Relaxed structures: PrHg2

Shear strain was applied to PrHg2 between [1-100] and [0001]. The strain is the decrease of the right angle between them, in hundredths of a radian. Only the atoms relaxed in the strained cells.

PrHg2 (P6/mmm), spin-polarized, not the ground state, relaxed in SCAN (VASP) (doubtful: it relaxed to a cell whose proportions differ from the given one's by over 8%):
{"group": "P6/mmm", "cell": {"a": 4.945, "c": 3.578}, "sites": [["Hg", "2d", "1/3", "2/3", 0.5], ["Pr", "1a", 0, 0, 0]]}

PrHg2 (P6/mmm), +1.2% shear strain between [1-100] and [0001], spin-polarized, not the ground state, relaxed in PBE (VASP):
{"group": "C2/m", "cell": {"a": 8.905, "b": 5.141, "c": 3.376, "beta": 90.69}, "sites": [["Hg", "4i", 0.1667, 0.5, 0.4999], ["Pr", "2a", 0, 0, 0]]}

PrHg2 (P6/mmm), +1.2% shear strain between [1-100] and [0001], spin-polarized, not the ground state, relaxed in SCAN (VASP) (doubtful: it relaxed to a cell whose proportions differ from the given one's by over 8%):
{"group": "C2/m", "cell": {"a": 8.563, "b": 4.944, "c": 3.574, "beta": 90.69}, "sites": [["Hg", "4i", 0.1664, 0.5, 0.5], ["Pr", "2a", 0, 0, 0]]}

PrHg2 (P6/mmm), +2.4% shear strain between [1-100] and [0001], spin-polarized, not the ground state, relaxed in PBE (VASP):
{"group": "C2/m", "cell": {"a": 8.906, "b": 5.141, "c": 3.376, "beta": 91.38}, "sites": [["Hg", "4i", 0.1666, 0.5, 0.5], ["Pr", "2a", 0, 0, 0]]}

PrHg2 (P6/mmm), +2.4% shear strain between [1-100] and [0001], spin-polarized, not the ground state, relaxed in SCAN (VASP) (doubtful: it relaxed to a cell whose proportions differ from the given one's by over 8%):
{"group": "C2/m", "cell": {"a": 8.564, "b": 4.944, "c": 3.574, "beta": 91.38}, "sites": [["Hg", "4i", 0.1664, 0.5, 0.5], ["Pr", "2a", 0, 0, 0]]}

PrHg2 (P6/mmm), +3.6% shear strain between [1-100] and [0001], spin-polarized, not the ground state, relaxed in PBE (VASP):
{"group": "C2/m", "cell": {"a": 8.907, "b": 5.141, "c": 3.376, "beta": 92.06}, "sites": [["Hg", "4i", 0.1666, 0.5, 0.5], ["Pr", "2a", 0, 0, 0]]}

PrHg2 (P6/mmm), +3.6% shear strain between [1-100] and [0001], spin-polarized, not the ground state, relaxed in SCAN (VASP) (doubtful: it relaxed to a cell whose proportions differ from the given one's by over 8%):
{"group": "C2/m", "cell": {"a": 8.565, "b": 4.944, "c": 3.575, "beta": 92.07}, "sites": [["Hg", "4i", 0.1663, 0.5, 0.5003], ["Pr", "2a", 0, 0, 0]]}
